Relaxed structures: InAsS3Se

In InAsS3Se, a fraction x of the As atoms was replaced by Sb. Every composition used one cell of 12 atoms with 2 of these sites, and the atoms and the lattice relaxed.

InAsS3Se (P1), relaxed in PBEsol (GPAW):
12
Lattice="2.7864 -2.8169 4.7409 -2.8524 2.9791 4.7604 -5.5876 -5.7616 0.094" pbc="T T T"
In -0.017 -0.017 0.029
As 0.021 -2.835 2.406
As -5.592 -2.818 2.463
S -4.443 -4.284 3.617
S -1.115 -1.429 3.672
In -2.844 -2.816 4.827
Se -4.399 -0.979 5.819
Se -4.373 -6.758 5.856
S -1.415 1.394 6.049
S -1.389 -4.384 6.086
S -1.682 -1.322 8.321
S -3.941 -4.229 8.469

In2SbAsS6Se2 (P1), relaxed in PBEsol (GPAW):
12
Lattice="2.7791 -2.8175 4.911 -2.8542 2.9837 4.939 -5.606 -5.79 0.0994" pbc="T T T"
In -0.082 -0.059 0.031
Sb -5.612 -2.856 2.577
S -1.135 -1.43 3.717
S -4.293 -4.364 3.814
In -2.799 -2.786 4.994
Se 1.11 -1.098 5.964
Se -4.39 -0.986 6.016
S -1.333 -4.267 6.324
S -1.455 1.411 6.27
As -2.85 0.142 7.398
S -1.702 -1.322 8.563
S -4.053 -4.219 8.909

In2SbAsS6Se2 (P1), relaxed in r2SCAN (VASP):
12
Lattice="2.9516 -2.8876 4.8552 -2.9454 3.0983 4.8574 -5.8841 -5.9897 0.0269" pbc="T T T"
Sb -5.87 -2.92 2.503
S -1.189 -1.515 3.581
S -4.485 -4.363 3.74
In -2.862 -2.851 4.871
In 2.872 -2.928 4.862
Se -4.407 -1.086 6.011
Se -4.54 -7.19 6.075
S -1.438 -4.433 6.145
S -1.573 1.437 6.093
As -2.923 0.193 7.27
S -1.71 -1.204 8.421
S -4.259 -4.362 8.654

InSbS3Se (P1), relaxed in PBEsol (GPAW):
12
Lattice="2.7425 -2.8079 5.1256 -2.8368 2.9732 5.1655 -5.563 -5.7803 0.1131" pbc="T T T"
In -0.026 -0.022 0.029
Sb -5.58 -2.86 2.669
S -4.277 -4.372 3.927
S -1.212 -1.395 4.024
In -2.854 -2.829 5.232
Se -4.468 -6.853 6.295
Se -4.476 -1.073 6.259
S -1.365 -4.238 6.615
S -6.937 -4.238 6.691
Sb -2.846 0.113 7.758
S -1.542 -1.399 9.016
S -4.041 -4.202 9.226

InSbS3Se (P1), relaxed in r2SCAN (VASP):
12
Lattice="2.9639 -2.8947 5.0232 -2.9562 3.1079 5.0272 -5.9028 -6.0019 0.0289" pbc="T T T"
In -5.902 -6 0.032
Sb 0.019 -2.922 2.535
Sb -5.893 -2.922 2.551
S -4.519 -4.371 3.803
S -1.313 -1.462 3.826
In -2.947 -2.893 5.043
Se -4.514 -7.208 6.25
Se -4.522 -1.206 6.237
S -1.481 -4.442 6.32
S -1.49 1.56 6.307
S -1.564 -1.263 8.814
S -4.261 -4.356 8.866
